Crystal record: Mg3CdHf4Pd6 (Pm)

Mg3CdHf4Pd6 was built from Mg2Hf2Pt3 (R3m) by replacing 25% of the Mg by Cd in an ordered pattern, then replacing Pt by Pd.

We optimised the atoms and lattice with plane-wave r2SCAN in our DFT code, keeping the symmetry. For comparison we relaxed it with PBEsol (VASP), the machine-learned potential PET-OMat-S and rVV10 (our DFT code).

Computing times, on virtual CPUs of a shared AMD EPYC server
Method | k-points | One run
r2SCAN (our DFT code) | 7×5×5 | 3.4 min on 2 CPUs
r2SCAN (VASP) | 7×5×5 | not given
PBEsol (VASP) | 7×5×5 | not given
rVV10 (our DFT code) | 7×5×5 | 67 s on 2 CPUs
MS1 (VASP) | 7×5×5 | not given
r2SCAN (our DFT code, second run) | 7×5×5 | 2.6 min on 4 CPUs
PET-OMat-S | n/a | under 1 s on 1 CPU
One run is the wall time to compute the 14-atom cell from scratch, at fixed geometry with those k-points, plus any analysis of its bands, orbitals and charges, which differs between methods.

The density of states is a broadened average over interpolated bands, and can be 20% or more from the value at the Fermi level itself. A review of the runs doubts the density of states, as the average over energy may be far from the value at the Fermi level itself, and can even change the other way.

The crystal is monoclinic (Pm). Its primitive cell in fractional coordinates:
a, b, c = 4.547, 7.775, 7.891 Å; α, β, γ = 109.89°, 90°, 90°
Cd 0 0.0027 0.0012
Mg 0.5 0.9976 0.4986
Mg 0 0.4819 0.4949
Mg 0.5 0.4832 0.9936
Hf 0.5 0.7329 0.7453
Hf 0 0.7296 0.2431
Hf 0 0.244 0.749
Hf 0.5 0.2421 0.2452
Pd 0 0.1099 0.3751
Pd 0.5 0.1132 0.8643
Pd 0.5 0.8609 0.1258
Pd 0 0.8621 0.6163
Pd 0 0.615 0.8713
Pd 0.5 0.6163 0.3733

Property | Method and value
Formation energy (eV/atom) | r2SCAN gives −0.513, PBEsol gives −0.498, PET-OMat-S gives −0.505, rVV10 gives −0.460
Volume per atom (Å³) | r2SCAN gives 18.73, PBEsol gives 18.33, PET-OMat-S gives 19.08, rVV10 gives 19.44
Bulk modulus (GPa) | PET-OMat-S gives 106
Density of states within 0.4 eV of E_F (states/eV per atom) | r2SCAN gives 0.59, PBEsol gives 0.65, rVV10 gives 0.71

It has no band gap in r2SCAN.

At 0 K, PET-OMat-S finds no imaginary vibration in a supercell of 28 atoms.